Relaxed structures: In4SnO8

In In4SnO8, a fraction x of the In atoms was replaced by Al. Every composition used one cell of 13 atoms with 4 of these sites, and the atoms and the lattice relaxed.

In4SnO8 (C2/m), relaxed in PBEsol+D3 (SIESTA) (doubtful: it relaxed to a cell whose proportions differ from the given one's by over 8%):
{"group": "C2/m", "cell": {"a": 12.267, "b": 3.307, "c": 10.593, "beta": 124.16}, "sites": [["In", "4i", 0.0416, 0.5, 0.7469], ["In", "4i", 0.2374, 0, 0.6279], ["O", "4i", 0.0975, 0.5, 0.9753], ["O", "4i", 0.1176, 0, 0.238], ["O", "4i", 0.1315, 0, 0.7274], ["O", "4i", 0.1406, 0.5, 0.4717], ["Sn", "2a", 0, 0, 0]]}

AlIn3SnO8 (Cm), relaxed in PBEsol (our DFT code) (doubtful: two programs disagree under PBEsol):
{"group": "Cm", "cell": {"a": 12.954, "b": 3.263, "c": 10.093, "beta": 124.12}, "sites": [["Al", "2a", 0.4701, 0, 0.2915], ["In", "2a", 0.0325, 0.5, 0.7237], ["In", "2a", 0.2321, 0, 0.6239], ["In", "2a", 0.2637, 0.5, 0.3513], ["O", "2a", 0.0538, 0.5, 0.9385], ["O", "2a", 0.1113, 0, 0.7], ["O", "2a", 0.1342, 0.5, 0.4477], ["O", "2a", 0.1653, 0, 0.209], ["O", "2a", 0.3387, 0.5, 0.7773], ["O", "2a", 0.3493, 0, 0.5263], ["O", "2a", 0.4139, 0.5, 0.3081], ["O", "2a", 0.4434, 0, 0.0965], ["Sn", "2a", 0.4918, 0.5, 0.0062]]}

Al2In2SnO8 (C2/m), relaxed in PBEsol (our DFT code) (doubtful: two programs disagree under PBEsol):
{"group": "C2/m", "cell": {"a": 12.7, "b": 3.19, "c": 9.774, "beta": 123.37}, "sites": [["Al", "4i", 0.0255, 0.5, 0.7072], ["In", "4i", 0.2297, 0, 0.639], ["O", "4i", 0.0411, 0.5, 0.8986], ["O", "4i", 0.0817, 0, 0.6889], ["O", "4i", 0.1394, 0.5, 0.4547], ["O", "4i", 0.1781, 0, 0.2014], ["Sn", "2a", 0, 0, 0]]}

Al2In2SnO8 (C2/m), relaxed in PBEsol+D3 (SIESTA):
{"group": "C2/m", "cell": {"a": 12.568, "b": 3.221, "c": 9.758, "beta": 123.17}, "sites": [["Al", "4i", 0.027, 0.5, 0.7066], ["In", "4i", 0.231, 0, 0.639], ["O", "4i", 0.0425, 0.5, 0.8987], ["O", "4i", 0.0802, 0, 0.6863], ["O", "4i", 0.14, 0.5, 0.4552], ["O", "4i", 0.1825, 0, 0.1991], ["Sn", "2a", 0, 0, 0]]}

Al3InSnO8 (Cm), relaxed in PBEsol (our DFT code):
{"group": "Cm", "cell": {"a": 12.134, "b": 3.099, "c": 9.602, "beta": 122.91}, "sites": [["Al", "2a", 0.0371, 0.5, 0.7087], ["Al", "2a", 0.2332, 0, 0.6373], ["Al", "2a", 0.4771, 0, 0.2936], ["In", "2a", 0.2704, 0.5, 0.3707], ["O", "2a", 0.0534, 0.5, 0.9033], ["O", "2a", 0.0971, 0, 0.682], ["O", "2a", 0.1432, 0.5, 0.4724], ["O", "2a", 0.1659, 0, 0.2099], ["O", "2a", 0.3141, 0.5, 0.7707], ["O", "2a", 0.3607, 0, 0.5625], ["O", "2a", 0.4156, 0.5, 0.3119], ["O", "2a", 0.4405, 0, 0.0873], ["Sn", "2a", 0.4916, 0.5, 0.9898]]}

Al4SnO8 (C2/m), relaxed in PBEsol+D3 (SIESTA):
{"group": "C2/m", "cell": {"a": 11.552, "b": 3.021, "c": 9.397, "beta": 123.04}, "sites": [["Al", "4i", 0.0384, 0.5, 0.7081], ["Al", "4i", 0.236, 0, 0.6269], ["O", "4i", 0.0744, 0.5, 0.9183], ["O", "4i", 0.102, 0, 0.6794], ["O", "4i", 0.1436, 0.5, 0.4585], ["O", "4i", 0.1754, 0, 0.2369], ["Sn", "2a", 0, 0, 0]]}
